Relaxed structures: Ag4Cu

Films of Ag4Cu with (110) faces were cut to different thicknesses. Each has the bulk's composition, and bare surfaces. The in-plane lattice was held at the bulk's, and all atoms relaxed.

Ag4Cu (P4/mmm), relaxed in r2SCAN:
{"group": "P4/mmm", "cell": {"a": 2.89, "c": 19.309}, "sites": [["Ag", "1a", 0, 0, 0], ["Ag", "1d", 0.5, 0.5, 0.5], ["Ag", "2g", 0, 0, 0.2141], ["Ag", "2h", 0.5, 0.5, 0.1071], ["Ag", "2h", 0.5, 0.5, 0.3213], ["Cu", "2g", 0, 0, 0.4109]]}

Ag4Cu (P4/mmm), relaxed in PBEsol:
{"group": "P4/mmm", "cell": {"a": 2.839, "c": 19.354}, "sites": [["Ag", "1a", 0, 0, 0], ["Ag", "1d", 0.5, 0.5, 0.5], ["Ag", "2g", 0, 0, 0.2125], ["Ag", "2h", 0.5, 0.5, 0.1063], ["Ag", "2h", 0.5, 0.5, 0.319], ["Cu", "2g", 0, 0, 0.4096]]}

Ag4Cu (P4/mmm), relaxed in r2SCAN+D3(BJ):
{"group": "P4/mmm", "cell": {"a": 2.865, "c": 19.155}, "sites": [["Ag", "1a", 0, 0, 0], ["Ag", "1d", 0.5, 0.5, 0.5], ["Ag", "2g", 0, 0, 0.2139], ["Ag", "2h", 0.5, 0.5, 0.107], ["Ag", "2h", 0.5, 0.5, 0.3209], ["Cu", "2g", 0, 0, 0.4107]]}

The (110) surface of Ag4Cu (P4/mmm), 4.0 Å film, relaxed in r2SCAN:
20
Lattice="19.3104 0 0 0 4.0864 0 0 0 15.0221" pbc="T T F"
Ag 9.655 0 5.833
Ag 6.456 0 6.493
Ag 12.854 0 6.493
Ag 2.167 0 6.561
Ag 17.144 0 6.561
Ag 0 2.043 6.566
Ag 4.322 2.043 6.565
Ag 14.989 2.043 6.565
Cu 8.361 2.043 6.799
Cu 10.949 2.043 6.799
Cu 8.361 0 8.223
Cu 10.949 0 8.223
Ag 0 0 8.456
Ag 4.322 0 8.457
Ag 14.989 0 8.457
Ag 2.167 2.043 8.461
Ag 6.456 2.043 8.529
Ag 12.854 2.043 8.529
Ag 17.144 2.043 8.461
Ag 9.655 2.043 9.189

The (110) surface of Ag4Cu (P4/mmm), 4.0 Å film, relaxed in PBEsol:
20
Lattice="19.3538 0 0 0 4.0147 0 0 0 15.0221" pbc="T T F"
Ag 9.677 0 5.874
Ag 6.428 0 6.512
Ag 12.926 0 6.512
Ag 2.15 0 6.566
Ag 17.204 0 6.566
Ag 0 2.007 6.57
Ag 4.294 2.007 6.571
Ag 15.06 2.007 6.571
Cu 8.34 2.007 6.794
Cu 11.014 2.007 6.794
Cu 8.34 0 8.228
Cu 11.014 0 8.228
Ag 0 0 8.452
Ag 4.294 0 8.451
Ag 15.06 0 8.451
Ag 2.15 2.007 8.456
Ag 6.428 2.007 8.51
Ag 12.926 2.007 8.51
Ag 17.204 2.007 8.456
Ag 9.677 2.007 9.148

The (110) surface of Ag4Cu (P4/mmm), 4.0 Å film, relaxed in r2SCAN+D3(BJ):
20
Lattice="19.1482 0 0 0 4.0525 0 0 0 15.0221" pbc="T T F"
Ag 9.574 0 5.808
Ag 2.148 0 6.548
Ag 6.406 0 6.474
Ag 12.742 0 6.474
Ag 17 0 6.548
Ag 0 2.026 6.553
Ag 4.289 2.026 6.554
Ag 14.86 2.026 6.554
Cu 8.286 2.026 6.788
Cu 10.862 2.026 6.788
Cu 8.286 0 8.234
Cu 10.862 0 8.234
Ag 0 0 8.469
Ag 4.289 0 8.469
Ag 14.86 0 8.469
Ag 2.148 2.026 8.474
Ag 6.406 2.026 8.548
Ag 12.742 2.026 8.548
Ag 17 2.026 8.474
Ag 9.574 2.026 9.214

The (110) surface of Ag4Cu (P4/mmm), 6.1 Å film, relaxed in r2SCAN:
30
Lattice="19.3104 0 0 0 4.0864 0 0 0 17.0442" pbc="T T F"
Ag 2.043 0 6.495
Ag 6.175 0 6.489
Ag 9.655 0 6.497
Ag 13.135 0 6.489
Ag 17.268 0 6.495
Ag 0 2.043 6.495
Ag 4.088 2.043 6.474
Ag 15.222 2.043 6.474
Cu 7.884 2.043 6.69
Cu 11.427 2.043 6.69
Ag 0 0 8.522
Ag 4.077 0 8.522
Cu 7.886 0 8.522
Cu 11.424 0 8.522
Ag 15.233 0 8.522
Ag 2.049 2.043 8.522
Ag 6.056 2.043 8.522
Ag 9.655 2.043 8.522
Ag 13.255 2.043 8.522
Ag 17.261 2.043 8.522
Cu 7.884 2.043 10.354
Cu 11.427 2.043 10.354
Ag 2.043 0 10.549
Ag 9.655 0 10.547
Ag 17.268 0 10.549
Ag 0 2.043 10.549
Ag 6.175 0 10.555
Ag 13.135 0 10.555
Ag 4.088 2.043 10.57
Ag 15.222 2.043 10.57

The (110) surface of Ag4Cu (P4/mmm), 6.1 Å film, relaxed in PBEsol:
30
Lattice="19.3538 0 0 0 4.0147 0 0 0 17.0442" pbc="T T F"
Ag 2.03 0 6.519
Ag 6.141 0 6.529
Ag 9.677 0 6.547
Ag 13.212 0 6.529
Ag 17.324 0 6.519
Ag 0 2.007 6.519
Ag 4.063 2.007 6.504
Ag 15.291 2.007 6.504
Cu 7.877 2.007 6.73
Cu 11.477 2.007 6.73
Ag 0 0 8.522
Ag 4.051 0 8.522
Cu 7.88 0 8.522
Cu 11.474 0 8.522
Ag 15.303 0 8.522
Ag 2.033 2.007 8.522
Ag 6.027 2.007 8.522
Ag 9.677 2.007 8.522
Ag 13.327 2.007 8.522
Ag 17.32 2.007 8.522
Cu 7.877 2.007 10.314
Cu 11.477 2.007 10.314
Ag 2.03 0 10.525
Ag 6.141 0 10.515
Ag 9.677 0 10.498
Ag 13.212 0 10.515
Ag 17.324 0 10.525
Ag 0 2.007 10.525
Ag 4.063 2.007 10.54
Ag 15.291 2.007 10.54

The (110) surface of Ag4Cu (P4/mmm), 6.1 Å film, relaxed in r2SCAN+D3(BJ):
30
Lattice="19.1482 0 0 0 4.0525 0 0 0 17.0442" pbc="T T F"
Ag 2.035 0 6.487
Ag 6.136 0 6.47
Ag 9.574 0 6.473
Ag 13.013 0 6.47
Ag 17.114 0 6.487
Ag 0 2.026 6.486
Ag 4.07 2.026 6.463
Ag 15.078 2.026 6.463
Cu 7.83 2.026 6.663
Cu 11.319 2.026 6.663
Ag 0 0 8.522
Ag 4.059 0 8.522
Cu 7.828 0 8.522
Cu 11.32 0 8.522
Ag 15.089 0 8.522
Ag 2.039 2.026 8.522
Ag 6.029 2.026 8.522
Ag 9.574 2.026 8.522
Ag 13.119 2.026 8.522
Ag 17.109 2.026 8.522
Cu 7.83 2.026 10.381
Cu 11.319 2.026 10.381
Ag 2.035 0 10.557
Ag 6.136 0 10.575
Ag 9.574 0 10.571
Ag 13.013 0 10.575
Ag 17.114 0 10.557
Ag 0 2.026 10.558
Ag 4.07 2.026 10.581
Ag 15.078 2.026 10.581

The (110) surface of Ag4Cu (P4/mmm), 8.1 Å film, relaxed in r2SCAN:
40
Lattice="19.3104 0 0 0 4.0864 0 0 0 19.0663" pbc="T T F"
Ag 2.058 0 6.489
Ag 6.217 0 6.459
Ag 9.655 0 6.464
Ag 13.093 0 6.459
Ag 17.253 0 6.489
Ag 0 2.043 6.501
Ag 4.133 2.043 6.471
Ag 15.177 2.043 6.471
Cu 7.936 2.043 6.657
Cu 11.374 2.043 6.657
Ag 0 0 8.504
Ag 4.107 0 8.48
Cu 7.898 0 8.487
Cu 11.412 0 8.487
Ag 15.203 0 8.48
Ag 2.067 2.043 8.498
Ag 6.136 2.043 8.525
Ag 13.174 2.043 8.525
Ag 17.243 2.043 8.498
Ag 9.655 2.043 8.57
Ag 6.136 0 10.542
Ag 9.655 0 10.497
Ag 13.174 0 10.542
Ag 2.067 0 10.568
Ag 17.243 0 10.568
Ag 0 2.043 10.562
Ag 4.107 2.043 10.586
Cu 7.898 2.043 10.579
Cu 11.412 2.043 10.579
Ag 15.203 2.043 10.586
Cu 7.936 0 12.41
Cu 11.374 0 12.41
Ag 0 0 12.565
Ag 4.133 0 12.595
Ag 15.177 0 12.595
Ag 2.058 2.043 12.577
Ag 6.217 2.043 12.607
Ag 9.655 2.043 12.602
Ag 13.093 2.043 12.607
Ag 17.253 2.043 12.577

The (110) surface of Ag4Cu (P4/mmm), 8.1 Å film, relaxed in PBEsol:
40
Lattice="19.3538 0 0 0 4.0147 0 0 0 19.0663" pbc="T T F"
Ag 2.034 0 6.505
Ag 6.16 0 6.525
Ag 13.193 0 6.525
Ag 17.32 0 6.505
Ag 0 2.007 6.512
Ag 4.088 2.007 6.502
Ag 15.265 2.007 6.502
Ag 9.677 0 6.568
Cu 7.905 2.007 6.744
Cu 11.448 2.007 6.744
Ag 0 0 8.506
Ag 4.051 0 8.491
Cu 7.869 0 8.522
Cu 11.485 0 8.522
Ag 15.303 0 8.491
Ag 2.035 2.007 8.503
Ag 6.069 2.007 8.54
Ag 13.285 2.007 8.54
Ag 17.318 2.007 8.503
Ag 9.677 2.007 8.585
Ag 6.069 0 10.526
Ag 9.677 0 10.482
Ag 13.285 0 10.526
Cu 7.869 2.007 10.545
Cu 11.485 2.007 10.545
Ag 2.035 0 10.563
Ag 17.318 0 10.563
Ag 0 2.007 10.56
Ag 4.051 2.007 10.575
Ag 15.303 2.007 10.575
Cu 7.905 0 12.323
Cu 11.448 0 12.323
Ag 6.16 2.007 12.541
Ag 9.677 2.007 12.499
Ag 13.193 2.007 12.541
Ag 0 0 12.554
Ag 4.088 0 12.564
Ag 15.265 0 12.564
Ag 2.034 2.007 12.561
Ag 17.32 2.007 12.561

The (110) surface of Ag4Cu (P4/mmm), 8.1 Å film, relaxed in r2SCAN+D3(BJ):
40
Lattice="19.1482 0 0 0 4.0525 0 0 0 19.0663" pbc="T T F"
Ag 2.044 0 6.483
Ag 6.167 0 6.451
Ag 9.574 0 6.451
Ag 12.981 0 6.451
Ag 17.104 0 6.483
Ag 0 2.026 6.495
Ag 4.103 2.026 6.465
Ag 15.045 2.026 6.465
Cu 7.873 2.026 6.645
Cu 11.275 2.026 6.645
Ag 0 0 8.506
Ag 4.078 0 8.483
Cu 7.836 0 8.488
Cu 11.312 0 8.488
Ag 15.07 0 8.483
Ag 2.052 2.026 8.499
Ag 6.09 2.026 8.525
Ag 13.059 2.026 8.525
Ag 17.097 2.026 8.499
Ag 9.574 2.026 8.568
Ag 6.09 0 10.541
Ag 9.574 0 10.498
Ag 13.059 0 10.541
Ag 2.052 0 10.567
Ag 17.097 0 10.567
Ag 0 2.026 10.561
Ag 4.078 2.026 10.583
Cu 7.836 2.026 10.579
Cu 11.312 2.026 10.579
Ag 15.07 2.026 10.583
Cu 7.873 0 12.421
Cu 11.275 0 12.421
Ag 0 0 12.571
Ag 4.103 0 12.601
Ag 15.045 0 12.601
Ag 2.044 2.026 12.584
Ag 6.167 2.026 12.616
Ag 9.574 2.026 12.616
Ag 12.981 2.026 12.616
Ag 17.104 2.026 12.584
